Relaxed structures: CdF2

Films of CdF2 with (110) faces were cut to different thicknesses. Each has the bulk's composition, and bare surfaces. The in-plane lattice was held at the bulk's, and all atoms relaxed.

CdF2 (P42/mnm), relaxed in HSE06:
{"group": "P4_2/mnm", "cell": {"a": 5.143, "c": 3.519}, "sites": [["Cd", "2a", 0, 0, 0], ["F", "4f", 0.1932, 0.8068, 0.5]]}

The (110) surface of CdF2 (P42/mnm), 7.2 Å film, relaxed in HSE06:
12
Lattice="7.2731 0 0 0 3.5185 0 0 0 19.4045" pbc="T T F"
F 0 0 6.345
Cd 0 1.759 7.548
F 2.303 1.759 7.835
F 4.97 1.759 7.835
Cd 3.637 0 8.143
F 0 0 9.095
F 3.637 0 10.31
Cd 0 0 11.262
F 1.333 1.759 11.57
F 5.94 1.759 11.57
Cd 3.637 1.759 11.857
F 3.637 0 13.059

The (110) surface of CdF2 (P42/mnm), 7.2 Å film, relaxed in PBEsol:
12
Lattice="7.2259 0 0 0 3.501 0 0 0 19.4045" pbc="T T F"
F 0 0 6.351
Cd 0 1.75 7.563
F 2.287 1.75 7.849
F 4.939 1.75 7.849
Cd 3.613 0 8.157
F 0 0 9.084
F 3.613 0 10.321
Cd 0 0 11.247
F 1.326 1.75 11.556
F 5.9 1.75 11.556
Cd 3.613 1.75 11.841
F 3.613 0 13.054

The (110) surface of CdF2 (P42/mnm), 7.2 Å film, relaxed in r2SCAN:
12
Lattice="7.2165 0 0 0 3.5161 0 0 0 19.4045" pbc="T T F"
F 0 0 6.354
Cd 0 1.758 7.566
F 2.279 1.758 7.865
F 4.938 1.758 7.865
Cd 3.608 0 8.155
F 0 0 9.086
F 3.608 0 10.319
Cd 0 0 11.249
F 1.329 1.758 11.54
F 5.887 1.758 11.54
Cd 3.608 1.758 11.838
F 3.608 0 13.051

The (110) surface of CdF2 (P42/mnm), 7.2 Å film, relaxed in r2SCAN+SOC:
12
Lattice="7.2157 0 0 0 3.5162 0 0 0 19.4045" pbc="T T F"
F 0 0 6.354
Cd 0 1.758 7.566
F 2.279 1.758 7.865
F 4.937 1.758 7.865
Cd 3.608 0 8.155
F 0 0 9.086
F 3.608 0 10.319
Cd 0 0 11.249
F 1.329 1.758 11.539
F 5.887 1.758 11.539
Cd 3.608 1.758 11.839
F 3.608 0 13.05

The (110) surface of CdF2 (P42/mnm), 10.8 Å film, relaxed in HSE06:
18
Lattice="7.2731 0 0 0 3.5185 0 0 0 23.0175" pbc="T T F"
F 0 0 6.545
F 2.315 1.759 7.727
F 4.958 1.759 7.727
Cd 0 1.759 7.765
Cd 3.637 0 7.909
F 0 0 9.288
F 3.637 0 10.102
Cd 0 0 11.509
F 1.428 1.759 11.509
Cd 3.637 1.759 11.509
F 5.845 1.759 11.509
F 3.637 0 12.915
F 0 0 13.73
Cd 3.637 0 15.109
Cd 0 1.759 15.252
F 2.315 1.759 15.29
F 4.958 1.759 15.29
F 0 0 16.473

The (110) surface of CdF2 (P42/mnm), 10.8 Å film, relaxed in PBEsol:
18
Lattice="7.2259 0 0 0 3.501 0 0 0 23.0175" pbc="T T F"
F 0 0 6.571
F 2.297 1.75 7.738
F 4.929 1.75 7.738
Cd 0 1.75 7.8
Cd 3.613 0 7.925
F 0 0 9.3
F 3.613 0 10.112
Cd 0 0 11.509
F 1.416 1.75 11.509
Cd 3.613 1.75 11.509
F 5.81 1.75 11.509
F 3.613 0 12.905
F 0 0 13.718
Cd 3.613 0 15.092
Cd 0 1.75 15.218
F 2.297 1.75 15.28
F 4.929 1.75 15.28
F 0 0 16.447

The (110) surface of CdF2 (P42/mnm), 10.8 Å film, relaxed in r2SCAN:
18
Lattice="7.2165 0 0 0 3.5161 0 0 0 23.0175" pbc="T T F"
F 0 0 6.573
Cd 0 1.758 7.804
F 2.29 1.758 7.765
F 4.927 1.758 7.765
Cd 3.608 0 7.929
F 0 0 9.301
F 3.608 0 10.114
Cd 0 0 11.509
F 1.413 1.758 11.509
Cd 3.608 1.758 11.509
F 5.803 1.758 11.509
F 3.608 0 12.904
F 0 0 13.716
Cd 3.608 0 15.089
Cd 0 1.758 15.214
F 2.29 1.758 15.252
F 4.927 1.758 15.252
F 0 0 16.444

The (110) surface of CdF2 (P42/mnm), 10.8 Å film, relaxed in r2SCAN+SOC:
18
Lattice="7.2157 0 0 0 3.5162 0 0 0 23.0175" pbc="T T F"
F 0 0 6.574
Cd 0 1.758 7.804
F 2.29 1.758 7.765
F 4.926 1.758 7.765
Cd 3.608 0 7.929
F 0 0 9.301
F 3.608 0 10.114
Cd 0 0 11.509
F 1.413 1.758 11.509
Cd 3.608 1.758 11.509
F 5.803 1.758 11.509
F 3.608 0 12.903
F 0 0 13.716
Cd 3.608 0 15.088
Cd 0 1.758 15.214
F 2.29 1.758 15.252
F 4.926 1.758 15.252
F 0 0 16.444

The (110) surface of CdF2 (P42/mnm), 14.5 Å film, relaxed in HSE06:
24
Lattice="7.2731 0 0 0 3.5185 0 0 0 26.6305" pbc="T T F"
F 0 0 6.416
Cd 0 1.759 7.629
F 2.312 1.759 7.776
F 4.961 1.759 7.776
Cd 3.637 0 8.023
F 0 0 9.157
F 3.637 0 10.212
Cd 0 0 11.352
F 1.417 1.759 11.468
F 5.857 1.759 11.468
Cd 3.637 1.759 11.653
F 3.637 0 13.028
F 0 0 13.603
Cd 0 1.759 14.977
F 2.22 1.759 15.163
F 5.053 1.759 15.163
Cd 3.637 0 15.279
F 0 0 16.419
F 3.637 0 17.473
Cd 0 0 18.608
F 1.324 1.759 18.855
F 5.949 1.759 18.855
Cd 3.637 1.759 19.002
F 3.637 0 20.215

The (110) surface of CdF2 (P42/mnm), 14.5 Å film, relaxed in PBEsol:
24
Lattice="7.2259 0 0 0 3.501 0 0 0 26.6305" pbc="T T F"
F 0 0 6.445
Cd 0 1.75 7.667
F 2.295 1.75 7.81
F 4.931 1.75 7.81
Cd 3.613 0 8.06
F 0 0 9.172
F 3.613 0 10.243
Cd 0 0 11.358
F 1.406 1.75 11.476
F 5.82 1.75 11.476
Cd 3.613 1.75 11.67
F 3.613 0 13.038
F 0 0 13.593
Cd 0 1.75 14.96
F 2.207 1.75 15.155
F 5.019 1.75 15.155
Cd 3.613 0 15.273
F 0 0 16.388
F 3.613 0 17.458
Cd 0 0 18.57
F 1.318 1.75 18.821
F 5.908 1.75 18.821
Cd 3.613 1.75 18.963
F 3.613 0 20.185

The (110) surface of CdF2 (P42/mnm), 14.5 Å film, relaxed in r2SCAN:
24
Lattice="7.2165 0 0 0 3.5161 0 0 0 26.6305" pbc="T T F"
F 0 0 6.447
Cd 0 1.758 7.67
F 2.287 1.758 7.837
F 4.929 1.758 7.837
Cd 3.608 0 8.069
F 0 0 9.174
F 3.608 0 10.25
Cd 0 0 11.357
F 1.404 1.758 11.48
F 5.812 1.758 11.48
Cd 3.608 1.758 11.678
F 3.608 0 13.043
F 0 0 13.587
Cd 0 1.758 14.952
F 2.204 1.758 15.151
F 5.013 1.758 15.151
Cd 3.608 0 15.273
F 0 0 16.38
F 3.608 0 17.457
Cd 0 0 18.561
F 1.321 1.758 18.794
F 5.896 1.758 18.794
Cd 3.608 1.758 18.961
F 3.608 0 20.183

The (110) surface of CdF2 (P42/mnm), 14.5 Å film, relaxed in r2SCAN+SOC:
24
Lattice="7.2157 0 0 0 3.5162 0 0 0 26.6305" pbc="T T F"
F 0 0 6.448
Cd 0 1.758 7.67
F 2.287 1.758 7.838
F 4.929 1.758 7.838
Cd 3.608 0 8.07
F 0 0 9.174
F 3.608 0 10.251
Cd 0 0 11.357
F 1.404 1.758 11.48
F 5.812 1.758 11.48
Cd 3.608 1.758 11.679
F 3.608 0 13.043
F 0 0 13.587
Cd 0 1.758 14.952
F 2.204 1.758 15.15
F 5.012 1.758 15.15
Cd 3.608 0 15.273
F 0 0 16.379
F 3.608 0 17.457
Cd 0 0 18.56
F 1.321 1.758 18.793
F 5.895 1.758 18.793
Cd 3.608 1.758 18.961
F 3.608 0 20.183

The (110) surface of CdF2 (P42/mnm), 18.1 Å film, relaxed in HSE06:
30
Lattice="7.2731 0 0 0 3.5185 0 0 0 30.2434" pbc="T T F"
F 0 0 6.485
Cd 0 1.759 7.703
F 2.314 1.759 7.719
F 4.959 1.759 7.719
Cd 3.637 0 7.92
F 0 0 9.229
F 3.637 0 10.11
Cd 0 0 11.443
F 1.416 1.759 11.484
Cd 3.637 1.759 11.532
F 5.857 1.759 11.484
F 3.637 0 12.908
F 0 0 13.701
Cd 3.637 0 15.122
Cd 0 1.759 15.122
F 2.232 1.759 15.122
F 5.041 1.759 15.122
F 0 0 16.543
F 3.637 0 17.336
Cd 3.637 1.759 18.711
Cd 0 0 18.801
F 1.416 1.759 18.759
F 5.857 1.759 18.759
F 3.637 0 20.133
F 0 0 21.015
Cd 3.637 0 22.324
Cd 0 1.759 22.541
F 2.314 1.759 22.525
F 4.959 1.759 22.525
F 0 0 23.759

The (110) surface of CdF2 (P42/mnm), 18.1 Å film, relaxed in PBEsol:
30
Lattice="7.2259 0 0 0 3.501 0 0 0 30.2434" pbc="T T F"
F 0 0 6.535
Cd 0 1.75 7.762
F 2.297 1.75 7.754
F 4.929 1.75 7.754
Cd 3.613 0 7.959
F 0 0 9.265
F 3.613 0 10.143
Cd 0 0 11.47
F 1.405 1.75 11.508
F 5.821 1.75 11.508
Cd 3.613 1.75 11.552
F 3.613 0 12.921
F 0 0 13.71
Cd 3.613 0 15.122
Cd 0 1.75 15.122
F 2.218 1.75 15.122
F 5.008 1.75 15.122
F 0 0 16.533
F 3.613 0 17.323
F 1.405 1.75 18.735
Cd 3.613 1.75 18.691
F 5.821 1.75 18.735
Cd 0 0 18.774
F 3.613 0 20.1
F 0 0 20.978
Cd 3.613 0 22.285
Cd 0 1.75 22.481
F 2.297 1.75 22.49
F 4.929 1.75 22.49
F 0 0 23.708

The (110) surface of CdF2 (P42/mnm), 18.1 Å film, relaxed in r2SCAN:
30
Lattice="7.2165 0 0 0 3.5161 0 0 0 30.2434" pbc="T T F"
F 0 0 6.544
Cd 0 1.758 7.772
F 2.289 1.758 7.785
F 4.927 1.758 7.785
Cd 3.608 0 7.966
F 0 0 9.273
F 3.608 0 10.149
Cd 0 0 11.476
F 1.403 1.758 11.515
F 5.813 1.758 11.515
Cd 3.608 1.758 11.557
F 3.608 0 12.923
F 0 0 13.712
Cd 3.608 0 15.122
Cd 0 1.758 15.122
F 2.214 1.758 15.122
F 5.002 1.758 15.122
F 0 0 16.531
F 3.608 0 17.32
F 1.403 1.758 18.729
Cd 3.608 1.758 18.687
F 5.813 1.758 18.729
Cd 0 0 18.767
F 3.608 0 20.095
F 0 0 20.97
Cd 3.608 0 22.277
Cd 0 1.758 22.471
F 2.289 1.758 22.458
F 4.927 1.758 22.458
F 0 0 23.7

The (110) surface of CdF2 (P42/mnm), 18.1 Å film, relaxed in r2SCAN+SOC:
30
Lattice="7.2157 0 0 0 3.5162 0 0 0 30.2434" pbc="T T F"
F 0 0 6.545
Cd 0 1.758 7.773
F 2.289 1.758 7.786
F 4.927 1.758 7.786
Cd 3.608 0 7.967
F 0 0 9.274
F 3.608 0 10.149
Cd 0 0 11.476
F 1.403 1.758 11.515
F 5.813 1.758 11.515
Cd 3.608 1.758 11.557
F 3.608 0 12.924
F 0 0 13.712
Cd 3.608 0 15.122
Cd 0 1.758 15.122
F 2.214 1.758 15.122
F 5.002 1.758 15.122
F 0 0 16.531
F 3.608 0 17.32
F 1.403 1.758 18.728
Cd 3.608 1.758 18.686
F 5.813 1.758 18.728
Cd 0 0 18.767
F 3.608 0 20.094
F 0 0 20.97
Cd 3.608 0 22.277
Cd 0 1.758 22.471
F 2.289 1.758 22.458
F 4.927 1.758 22.458
F 0 0 23.698
